MnPtSi2 (P21)

This crystal was built from MnCoSi2 (P21) by replacing Co by Pt.

PBEsol: plane-wave DFT (VASP), gave the structure
MACE-MPA-0: machine-learned potential, relaxed for itself
r2SCAN: meta-GGA DFT (VASP), at the PBEsol geometry

Computing times, on virtual CPUs of a shared Intel Xeon server
Method | k-points | One run
PBEsol (VASP) | 9×9×9 | not given
r2SCAN (VASP) | 9×9×9 | not given
MACE-MPA-0 | n/a | under 1 s on 1 CPU
PBEsol+DMFT (w2dynamics) | 8×8×8 | 8.9 min on 8 CPUs
One run is the wall time to compute the 8-atom cell from scratch, at fixed geometry with those k-points, plus any analysis of its bands, orbitals and charges, which differs between methods. DMFT's k-points and times are for primitive cells, which can have fewer atoms, and one run covers its bands and all the iterations of its loop.

The formation energy's elemental references include antiferromagnetic fcc Mn. The density of states is a broadened average over interpolated bands, and can be 20% or more from the value at the Fermi level itself. Bulk MnPtSi2 was computed with parallel spins. At its relaxed geometry under PBEsol, one antiparallel start ends about 80 meV per magnetic atom higher, and no other order was tried.

The crystal is monoclinic, P21 (No. 4), with a = 4.559 Å, b = 4.574 Å, c = 4.935 Å, β = 90.4°. Its sites are Si 2a (0.102, 0.014, 0.200), 2a (0.398, 0.199, 0.645); Mn 2a (0.124, 0.505, 0.375); Pt 2a (0.630, 0.230, 0.128).

Property | Method and value
Formation energy (eV/atom) | PBEsol gives −0.505, MACE-MPA-0 gives −0.477
Spin moment per atom (μB) | PBEsol gives 0.26, r2SCAN gives 0.34
Volume per atom (Å³) | PBEsol gives 12.86, MACE-MPA-0 gives 12.97
Bulk modulus (GPa) | MACE-MPA-0 gives 77
Density of states at E_F (states/eV per atom) | PBEsol gives 0.31, r2SCAN gives 0.32

It has no band gap in PBEsol, and the states at the Fermi level are mainly Mn d. Dynamical mean-field theory (PBEsol+DMFT in w2dynamics; U = 6 eV and J = 0.76 eV on Mn d) describes the paramagnet at 600 K. Such results depend on U and J. The paramagnet is a metal whose quasiparticles are damped, so its mass enhancement is rough. It has a mass enhancement of 2.1 and unscreened d moments of up to 0.9 μB.

At 0 K, MACE-MPA-0 finds no imaginary vibration in a supercell of 64 atoms.